Crystal record: Ag4OBrI (I4mm)

This crystal was derived from Na4OBrI (I4mm) by replacing Na by Ag.

Method
HSE06: hybrid DFT (our DFT code), gave the structure
r2SCAN: meta-GGA DFT (our DFT code), relaxed for itself
SevenNet-l3i5: machine-learned potential, relaxed for itself

Computing times, on virtual CPUs of a shared AMD EPYC server
Method | k-points | One run
HSE06 (our DFT code) | 9×9×9 | 54 s on 16 CPUs
HSE06 (VASP) | 4×4×4 | not given
r2SCAN (our DFT code) | 9×9×9 | 1.7 min on 1 CPU
TPSS (VASP) | 9×9×9 | not given
TASK (VASP) | 9×9×9 | not given
HISS (our DFT code) | 5×5×5 | 2.1 min on 2 CPUs
SevenNet-l3i5 | n/a | under 1 s on 1 CPU
One run is the wall time to compute the 7-atom cell from scratch, at fixed geometry with those k-points, plus any analysis of its bands, orbitals and charges, which differs between methods. Semilocal runs correct the energies, forces and stresses of HSE06 (VASP) for a coarse k-mesh, and a single run's time leaves them out.

A machine-learned potential finds that this structure, once disturbed, distorts and gains at least 35 meV per atom. Spin-orbit coupling is left out of the properties listed below, though the crystal holds I. The formation energy's elemental references include the Br2 molecule and the I2 molecule.

Structure
data_Ag4OBrI
_symmetry_space_group_name_H-M 'I4mm'
_symmetry_Int_Tables_number 107
_cell_length_a 4.456
_cell_length_b 4.456
_cell_length_c 15.458
_cell_angle_alpha 90
_cell_angle_beta 90
_cell_angle_gamma 90
loop_
_atom_site_label
_atom_site_fract_x
_atom_site_fract_y
_atom_site_fract_z
O1 0 0 0.8547
Ag1 0 0 0.008
Ag2 0 0 0.6933
Ag3 0 0.5 0.3582
Br1 0 0 0.5125
I1 0 0 0.1899

Properties
Method | Band gap (eV) | Formation energy (eV/atom) | Volume per atom (Å³) | Highest phonon at Γ (cm⁻¹)
HSE06 | 0.92 | −0.235 | 21.92 | n/a
r2SCAN | 0.22 | −0.286 | 21.56 | n/a
SevenNet-l3i5 | n/a | −0.173 | 22.10 | 452

In HSE06 the gap is indirect; the valence edge is mainly Ag d and O p. The hybrid HISS in our DFT code disagrees on the band gap, giving 1.58 eV.

Stability
At 0 K, PBEsol in our DFT code finds a vibration that is very soft or unstable.